Relaxed structures: BaCO3

Films of BaCO3 with (11-20) faces were cut to different thicknesses. Each has the bulk's composition, and bare surfaces. Indices refer to the conventional cell of the ordered crystal (R3m). The in-plane lattice was held at the bulk's, and all atoms relaxed.

BaCO3 (R3m), relaxed in PBE (VASP):
{"group": "R3m", "cell": {"a": 5.395, "c": 9.443}, "sites": [["Ba", "3a", 0, 0, 0.0211], ["C", "3a", 0, 0, 0.4687], ["O", "9b", 0.0548, 0.5274, 0.1327]]}

The (11-20) surface of BaCO3 (R3m), 5.4 Å film, relaxed in PBE (VASP):
10
Lattice="4.4283 0.0001 0 -2.1446 6.6421 0 0 0 17.952" pbc="T T F"
O 2.85 1.294 6.975
O 0.913 5.758 7.627
C 2.503 0.281 7.717
Ba 0.722 2.881 7.766
O 1.618 0.493 8.681
O 2.76 3.814 9.271
C -0.783 3.602 10.235
Ba 1.864 6.202 10.186
O -0.229 2.437 10.325
O -0.437 4.615 10.977

The (11-20) surface of BaCO3 (R3m), 8.1 Å film, relaxed in PBE (VASP):
15
Lattice="4.4283 0.0001 0 -2.1446 6.6421 0 0 0 20.6496" pbc="T T F"
O 2.982 1.36 6.994
O 0.993 5.813 7.641
C 2.626 0.35 7.749
Ba 0.759 2.958 7.716
O 1.764 0.595 8.722
O 2.87 3.846 9.199
O -0.122 2.523 10.325
C 3.327 3.385 10.325
Ba 2.051 6.333 10.325
O 2.87 3.846 11.45
O 1.764 0.595 11.927
C 2.626 0.35 12.901
Ba 0.759 2.958 12.933
O 0.993 5.813 13.009
O 2.982 1.36 13.655

The (11-20) surface of BaCO3 (R3m), 10.8 Å film, relaxed in PBE (VASP):
20
Lattice="4.4283 0.0001 0 -2.1446 6.6421 0 0 0 23.3471" pbc="T T F"
O 3.018 1.402 6.985
O 1.038 5.854 7.624
C 2.665 0.389 7.734
Ba 0.81 3 7.726
O 1.803 0.625 8.711
O 2.929 3.89 9.218
O -0.067 2.532 10.311
C -1.021 3.418 10.336
Ba 2.044 6.377 10.288
O 2.988 3.89 11.471
O 1.846 0.569 11.877
C 2.266 0.097 13.012
O 1.075 5.853 13.036
Ba 0.903 3.056 13.059
O 1.787 0.569 14.129
O 2.945 3.946 14.636
C -0.622 3.71 15.613
Ba 1.952 6.322 15.621
O -0.104 2.533 15.723
O -0.268 4.723 16.362
